Trigonal PtNi3Zn4 from first principles

This crystal was built from PtNi3Ga4 (R3) by replacing Ga by Al, then replacing Al by Zn.

The geometry is from PBE (VASP, 450 eV cutoff) under symmetry constraints. Values from the machine-learned potential PET-OMat-S follow a separate relaxation.

Computing times, on virtual CPUs of a shared server
Method | k-points | One run
PBE (VASP) | 8×8×8 | not given
r2SCAN (GPAW) | 8×8×8 | 32 min on 8 CPUs
PET-OMat-S | n/a | under 1 s on 1 CPU
One run is the wall time to compute the 8-atom cell from scratch, at fixed geometry with those k-points, plus any analysis of its bands, orbitals and charges, which differs between methods.

A machine-learned potential finds that this structure, once disturbed, distorts and gains at least 39 meV per atom. The density of states is a broadened average over interpolated bands, and can be 20% or more from the value at the Fermi level itself. The properties listed below are for a state with no moment on Ni.

data_PtNi3Zn4
_symmetry_space_group_name_H-M 'R3'
_symmetry_Int_Tables_number 146
_cell_length_a 6.564
_cell_length_b 6.564
_cell_length_c 8.514
_cell_angle_alpha 90
_cell_angle_beta 90
_cell_angle_gamma 120
loop_
_atom_site_label
_atom_site_fract_x
_atom_site_fract_y
_atom_site_fract_z
Ni1 0.6304 0.0767 0.2149
Zn1 0 0 0.6588
Zn2 0.0333 0.2567 0.1128
Pt1 0 0 0.3583

At 0 K, PET-OMat-S finds almost no stiffness against one strain.

Property | PBE | PET-OMat-S
Formation energy (eV/atom) | −0.213 | −0.211
Volume per atom (Å³) | 13.24 | 13.19
Density of states at E_F (states/eV per atom) | 0.49 | n/a

It has no band gap in PBE.